Trigonal PtTl2F6 from first principles

PtTl2F6 was derived from PdTl2F6 (P-3m1) by replacing Pd by Pt.

How was it computed?
r2SCAN: meta-GGA DFT (VASP), gave the structure
HSE06: hybrid DFT (VASP), at the r2SCAN geometry
PBEsol: plane-wave DFT (Quantum ESPRESSO), relaxed for itself

Computing times, on virtual CPUs of a shared Intel Xeon server
Method | k-points | One run
r2SCAN (VASP) | 7×7×7 | not given
PBEsol (Quantum ESPRESSO) | 7×7×7 | 2 min on 6 CPUs
LAK (VASP) | 7×7×7 | not given
DSH (VASP) | 4×4×4 | not given
HSE06 (VASP) | 4×4×4 | not given
One run is the wall time to compute the 9-atom cell from scratch, at fixed geometry with those k-points, plus any analysis of its bands, orbitals and charges, which differs between methods. One run of DSH (VASP) leaves out the run for its permittivity.

Spin-orbit coupling is left out of the properties listed below, though the crystal holds Pt and Tl.

What does the calculation predict?
Property | r2SCAN | HSE06 | PBEsol
Band gap (eV) | 2.64 | 3.87 | 2.23
Formation energy (eV/atom) | −1.853 | n/a | −1.635
Volume per atom (Å³) | 16.16 | n/a | 16.09
Bulk modulus (GPa) | 35 | n/a | 29
Harmonic-mean electron mass (m_e) | 2.194 | n/a | n/a
Shear modulus (GPa) | 12 | n/a | 10

In r2SCAN the gap is nearly direct; the valence edge is mainly F p and Pt d; the conduction edge is mainly Pt d and F p. BEEF-vdW in the program VASP disagrees on the volume per atom, giving 18.93 Å³. Local-orbital LDA in the program SIESTA disagrees on the volume per atom, giving 14.37 Å³.

What is known of its stability?
At 0 K, PBEsol in the program VASP finds no imaginary vibration at the zone centre.

Where are the atoms?
data_PtTl2F6
_symmetry_space_group_name_H-M 'P-3m1'
_symmetry_Int_Tables_number 164
_cell_length_a 5.956
_cell_length_b 5.956
_cell_length_c 4.732
_cell_angle_alpha 90
_cell_angle_beta 90
_cell_angle_gamma 120
loop_
_atom_site_label
_atom_site_fract_x
_atom_site_fract_y
_atom_site_fract_z
F1 0.3196 0.1598 0.2239
Pt1 0 0 0
Tl1 0.3333 0.6667 0.2937

Pt has 6 F at 1.96 Å.